Relaxed structures: NbWC

In NbWC, every W atom was replaced by Zr, Ru or Hf. Each began in the structure of NbWC, and the atoms and the lattice relaxed within its symmetry.

NbWC (P3m1), relaxed in r2SCAN (our DFT code):
{"group": "P3m1", "cell": {"a": 3.094, "c": 4.78}, "sites": [["C", "1a", 0, 0, 0.0075], ["Nb", "1c", "2/3", "1/3", 0.7448], ["W", "1b", "1/3", "2/3", 0.2478]]}

NbWC (P3m1), relaxed in LDA (VASP):
{"group": "P3m1", "cell": {"a": 3.065, "c": 4.736}, "sites": [["C", "1a", 0, 0, 0.0064], ["Nb", "1c", "2/3", "1/3", 0.7453], ["W", "1b", "1/3", "2/3", 0.2482]]}

NbWC (P3m1), relaxed in BEEF-vdW (VASP):
{"group": "P3m1", "cell": {"a": 3.101, "c": 4.8}, "sites": [["C", "1a", 0, 0, 0.0065], ["Nb", "1c", "2/3", "1/3", 0.7455], ["W", "1b", "1/3", "2/3", 0.248]]}

NbZrC (P3m1), relaxed in r2SCAN (our DFT code):
{"group": "P3m1", "cell": {"a": 3.214, "c": 5.185}, "sites": [["C", "1a", 0, 0, 0.988], ["Nb", "1c", "2/3", "1/3", 0.7591], ["Zr", "1b", "1/3", "2/3", 0.2528]]}

NbZrC (P3m1), relaxed in PBEsol (our DFT code):
{"group": "P3m1", "cell": {"a": 3.182, "c": 5.145}, "sites": [["C", "1a", 0, 0, 0.9888], ["Nb", "1c", "2/3", "1/3", 0.7591], ["Zr", "1b", "1/3", "2/3", 0.2521]]}

NbZrC (P3m1), relaxed in LDA (VASP):
{"group": "P3m1", "cell": {"a": 3.164, "c": 5.111}, "sites": [["C", "1a", 0, 0, 0.9886], ["Nb", "1c", "2/3", "1/3", 0.7583], ["Zr", "1b", "1/3", "2/3", 0.2531]]}

NbRuC (P3m1), relaxed in PBEsol (our DFT code):
{"group": "P3m1", "cell": {"a": 3.129, "c": 4.465}, "sites": [["C", "1a", 0, 0, 0.0239], ["Nb", "1c", "2/3", "1/3", 0.7469], ["Ru", "1b", "1/3", "2/3", 0.2292]]}

NbRuC (P3m1), relaxed in LDA (VASP):
{"group": "P3m1", "cell": {"a": 3.116, "c": 4.432}, "sites": [["C", "1a", 0, 0, 0.0237], ["Nb", "1c", "2/3", "1/3", 0.7461], ["Ru", "1b", "1/3", "2/3", 0.2302]]}

NbRuC (P3m1), relaxed in BEEF-vdW (VASP):
{"group": "P3m1", "cell": {"a": 3.159, "c": 4.518}, "sites": [["C", "1a", 0, 0, 0.0207], ["Nb", "1c", "2/3", "1/3", 0.7486], ["Ru", "1b", "1/3", "2/3", 0.2307]]}

NbHfC (P3m1), relaxed in PBEsol (our DFT code):
{"group": "P3m1", "cell": {"a": 3.163, "c": 5.093}, "sites": [["C", "1a", 0, 0, 0.9922], ["Hf", "1b", "1/3", "2/3", 0.2528], ["Nb", "1c", "2/3", "1/3", 0.7551]]}

NbHfC (P3m1), relaxed in LDA (VASP):
{"group": "P3m1", "cell": {"a": 3.141, "c": 5.057}, "sites": [["C", "1a", 0, 0, 0.9927], ["Hf", "1b", "1/3", "2/3", 0.2531], ["Nb", "1c", "2/3", "1/3", 0.7542]]}

NbHfC (P3m1), held on the lattice of NbWC, relaxed in r2SCAN (our DFT code):
{"group": "P3m1", "cell": {"a": 3.094, "c": 4.78}, "sites": [["C", "1a", 0, 0, 0.9931], ["Hf", "1b", "1/3", "2/3", 0.2619], ["Nb", "1c", "2/3", "1/3", 0.745]]}

NbHfC (P3m1), held on the lattice of NbWC, relaxed in PBEsol (our DFT code):
{"group": "P3m1", "cell": {"a": 3.077, "c": 4.758}, "sites": [["C", "1a", 0, 0, 0.993], ["Hf", "1b", "1/3", "2/3", 0.2618], ["Nb", "1c", "2/3", "1/3", 0.7452]]}

NbHfC (P3m1), held on the lattice of NbWC, relaxed in LDA (VASP):
{"group": "P3m1", "cell": {"a": 3.065, "c": 4.736}, "sites": [["C", "1a", 0, 0, 0.9932], ["Hf", "1b", "1/3", "2/3", 0.2621], ["Nb", "1c", "2/3", "1/3", 0.7447]]}
